Relaxed structures: CoAg2Al2

In CoAg2Al2, one Co atom in 7 was replaced by Ni, Cu or Pt. All runs used one cell of 35 atoms, in which the atoms and the lattice relaxed.

Ni substituting for Co in CoAg2Al2 (R3m), 1 in 7, spin-polarized, relaxed in r2SCAN:
{"group": "R3", "cell": {"a": 7.488, "c": 32.801}, "sites": [["Ag", "3a", 0, 0, 0.2303], ["Ag", "3a", 0, 0, 0.4268], ["Ag", "9b", 0.047, 0.2375, 0.0913], ["Ag", "9b", 0.0478, 0.2376, 0.898], ["Ag", "9b", 0.1419, 0.7135, 0.4256], ["Ag", "9b", 0.1424, 0.714, 0.2307], ["Al", "3a", 0, 0, 0.6334], ["Al", "3a", 0, 0, 0.8278], ["Al", "9b", 0.0477, 0.2388, 0.4944], ["Al", "9b", 0.0484, 0.2381, 0.3006], ["Al", "9b", 0.1431, 0.7142, 0.8272], ["Al", "9b", 0.1434, 0.7142, 0.6361], ["Co", "9b", 0.038, 0.2289, 0.691], ["Co", "9b", 0.1508, 0.7135, 0.0246], ["Ni", "3a", 0, 0, 0.0236]]}

Ni substituting for Co in CoAg2Al2 (R3m), 1 in 7, spin-polarized, relaxed in PBEsol:
{"group": "R3", "cell": {"a": 7.47, "c": 32.192}, "sites": [["Ag", "3a", 0, 0, 0.2868], ["Ag", "3a", 0, 0, 0.4841], ["Ag", "9b", 0.0443, 0.8067, 0.9558], ["Ag", "9b", 0.0478, 0.8083, 0.1507], ["Ag", "9b", 0.1399, 0.426, 0.2915], ["Ag", "9b", 0.1434, 0.4295, 0.4819], ["Al", "3a", 0, 0, 0.0824], ["Al", "3a", 0, 0, 0.8862], ["Al", "9b", 0.0469, 0.8042, 0.7422], ["Al", "9b", 0.0475, 0.8107, 0.5547], ["Al", "9b", 0.1367, 0.4282, 0.0792], ["Al", "9b", 0.1407, 0.4262, 0.8868], ["Co", "9b", 0.0317, 0.8199, 0.3565], ["Co", "9b", 0.1525, 0.4548, 0.6909], ["Ni", "3a", 0, 0, 0.6896]]}

Cu substituting for Co in CoAg2Al2 (R3m), 1 in 7, spin-polarized, relaxed in r2SCAN:
{"group": "R3", "cell": {"a": 7.5, "c": 32.814}, "sites": [["Ag", "3a", 0, 0, 0.2872], ["Ag", "3a", 0, 0, 0.4839], ["Ag", "9b", 0.0452, 0.8072, 0.9555], ["Ag", "9b", 0.0477, 0.8091, 0.1505], ["Ag", "9b", 0.1409, 0.4271, 0.2895], ["Ag", "9b", 0.1438, 0.4293, 0.483], ["Al", "3a", 0, 0, 0.0816], ["Al", "3a", 0, 0, 0.8865], ["Al", "9b", 0.0474, 0.81, 0.5538], ["Al", "9b", 0.0481, 0.8076, 0.7448], ["Al", "9b", 0.1413, 0.4289, 0.0806], ["Al", "9b", 0.1424, 0.4275, 0.8865], ["Co", "9b", 0.0423, 0.8194, 0.3566], ["Co", "9b", 0.144, 0.4439, 0.6903], ["Cu", "3a", 0, 0, 0.6875]]}

Cu substituting for Co in CoAg2Al2 (R3m), 1 in 7, spin-polarized, relaxed in PBEsol:
{"group": "R3", "cell": {"a": 7.481, "c": 32.223}, "sites": [["Ag", "3a", 0, 0, 0.2303], ["Ag", "3a", 0, 0, 0.4274], ["Ag", "9b", 0.0473, 0.2371, 0.899], ["Ag", "9b", 0.0477, 0.2427, 0.0898], ["Ag", "9b", 0.14, 0.7107, 0.4252], ["Ag", "9b", 0.142, 0.7151, 0.23], ["Al", "3a", 0, 0, 0.6313], ["Al", "3a", 0, 0, 0.8281], ["Al", "9b", 0.0388, 0.2377, 0.3018], ["Al", "9b", 0.0482, 0.2404, 0.4942], ["Al", "9b", 0.1341, 0.7141, 0.6381], ["Al", "9b", 0.1441, 0.7143, 0.8263], ["Co", "9b", 0.0311, 0.2094, 0.6898], ["Co", "9b", 0.1503, 0.6933, 0.0244], ["Cu", "3a", 0, 0, 0.0269]]}

Pt substituting for Co in CoAg2Al2 (R3m), 1 in 7, spin-polarized, relaxed in r2SCAN:
{"group": "R3", "cell": {"a": 7.51, "c": 32.921}, "sites": [["Ag", "3a", 0, 0, 0.2875], ["Ag", "3a", 0, 0, 0.4841], ["Ag", "9b", 0.0464, 0.8086, 0.9554], ["Ag", "9b", 0.0482, 0.8097, 0.1507], ["Ag", "9b", 0.1409, 0.4263, 0.2878], ["Ag", "9b", 0.1436, 0.4294, 0.4829], ["Al", "3a", 0, 0, 0.081], ["Al", "3a", 0, 0, 0.8865], ["Al", "9b", 0.0482, 0.8096, 0.5532], ["Al", "9b", 0.0494, 0.8031, 0.7464], ["Al", "9b", 0.143, 0.4279, 0.8864], ["Al", "9b", 0.1438, 0.4295, 0.0806], ["Co", "9b", 0.046, 0.8186, 0.3564], ["Co", "9b", 0.1421, 0.4397, 0.6899], ["Pt", "3a", 0, 0, 0.6917]]}

Pt substituting for Co in CoAg2Al2 (R3m), 1 in 7, spin-polarized, relaxed in PBEsol:
{"group": "R3", "cell": {"a": 7.479, "c": 32.337}, "sites": [["Ag", "3a", 0, 0, 0.1447], ["Ag", "3a", 0, 0, 0.3411], ["Ag", "9b", 0.0444, 0.807, 0.8132], ["Ag", "9b", 0.0487, 0.8094, 0.008], ["Ag", "9b", 0.138, 0.4232, 0.1461], ["Ag", "9b", 0.1434, 0.4294, 0.3393], ["Al", "3a", 0, 0, 0.7436], ["Al", "3a", 0, 0, 0.9388], ["Al", "9b", 0.0482, 0.8101, 0.4111], ["Al", "9b", 0.0484, 0.7979, 0.6019], ["Al", "9b", 0.1378, 0.4285, 0.9362], ["Al", "9b", 0.1423, 0.4268, 0.7438], ["Co", "9b", 0.0361, 0.8192, 0.2138], ["Co", "9b", 0.152, 0.4497, 0.548], ["Pt", "3a", 0, 0, 0.548]]}
